Computed properties of Ti2VN3 (Immm)

This crystal was modelled from Ti2MoN3 (Immm; itself made from TiN by substitution) by replacing Mo by V.

r2SCAN: meta-GGA DFT (VASP), gave the structure
PBEsol: plane-wave DFT (Quantum ESPRESSO), relaxed for itself
PET-MAD-S 1.6: machine-learned potential, relaxed for itself

Computing times, on virtual CPUs of a shared Intel Xeon server
Method | k-points | One run
r2SCAN (VASP) | 12×12×12 | not given
PBEsol (Quantum ESPRESSO) | 12×12×12 | 1.8 min on 4 CPUs
revTPSS (VASP) | 12×12×12 | not given
PET-MAD-S 1.6 | n/a | under 1 s on 1 CPU
One run is the wall time to compute the 6-atom cell from scratch, at fixed geometry with those k-points, plus any analysis of its bands, orbitals and charges, which differs between methods.

A machine-learned potential finds that this structure, once disturbed, distorts and gains at least 6 meV per atom. The density of states is a broadened average over interpolated bands, and can be 20% or more from the value at the Fermi level itself.

data_Ti2VN3
_symmetry_space_group_name_H-M 'Immm'
_symmetry_Int_Tables_number 71
_cell_length_a 2.966
_cell_length_b 4.188
_cell_length_c 8.925
_cell_angle_alpha 90
_cell_angle_beta 90
_cell_angle_gamma 90
loop_
_atom_site_label
_atom_site_fract_x
_atom_site_fract_y
_atom_site_fract_z
N1 0.5 0 0.1678
N2 0 0.5 0
Ti1 0 0 0.3377
V1 0 0 0

At 0 K, PET-MAD-S 1.6 finds it unstable, with imaginary vibration at the zone centre (down to 69i cm⁻¹).

Formation energy (eV/atom): r2SCAN gives −1.717, PBEsol gives −1.708, PET-MAD-S 1.6 gives −1.736
Volume per atom (Å³): r2SCAN gives 9.24, PBEsol gives 9.00, PET-MAD-S 1.6 gives 9.23
Bulk modulus (GPa): PET-MAD-S 1.6 gives 275
Density of states at E_F (states/eV per atom): r2SCAN gives 0.50, PBEsol gives 0.51

It has no band gap in r2SCAN, and the states at the Fermi level are mainly V d and Ti d.